Zr4Co4AlSn (C2/m)

This crystal was built from Zr2Co2Al (Immm) by replacing 50% of the Al by Ga in an ordered pattern, then replacing Ga by Sn.

The geometry is from r2SCAN (VASP, 450 eV cutoff) under symmetry constraints. Values from PBEsol (VASP) and the machine-learned potential MACE-MPA-0 follow a separate relaxation.

Computing times, on virtual CPUs of a shared Intel Xeon server
Method | k-points | One run
r2SCAN (VASP) | 8×8×8 | not given
r2SCAN (GPAW) | 8×8×8 | 29 min on 8 CPUs
PBEsol (VASP) | 8×8×8 | not given
r2SCAN-L (VASP) | 8×8×8 | not given
MACE-MPA-0 | n/a | under 1 s on 1 CPU
One run is the wall time to compute the 10-atom cell from scratch, at fixed geometry with those k-points, plus any analysis of its bands, orbitals and charges, which differs between methods.

The properties listed below are for a state with no moment on Co. The density of states is a broadened average over interpolated bands, and can be 20% or more from the value at the Fermi level itself.

The crystal is monoclinic (C2/m). Its primitive cell in fractional coordinates:
a, b, c = 5.034, 5.034, 7.749 Å; α, β, γ = 82.38°, 77.17°, 117.02°
Sn 0.25 0 0.75
Al 0.75 0 0.25
Co 0.7167 0.7224 0.0111
Co 0.2335 0.7278 0.4889
Co 0.2665 0.2722 0.0111
Co 0.7833 0.2776 0.4889
Zr 0.8457 0.2908 0.8635
Zr 0.3575 0.2989 0.3436
Zr 0.6543 0.7092 0.6365
Zr 0.1425 0.7011 0.1564

Property | Method and value
Formation energy (eV/atom) | r2SCAN gives −0.361, PBEsol gives −0.469, MACE-MPA-0 gives −0.429
Volume per atom (Å³) | r2SCAN gives 16.43, PBEsol gives 16.08, MACE-MPA-0 gives 16.68
Bulk modulus (GPa) | MACE-MPA-0 gives 140
Density of states at E_F (states/eV per atom) | r2SCAN gives 0.95, PBEsol gives 1.07

It has no band gap in r2SCAN, and the states at the Fermi level are mainly Co d and Zr d.

At 0 K, MACE-MPA-0 finds no imaginary vibration in a supercell of 80 atoms.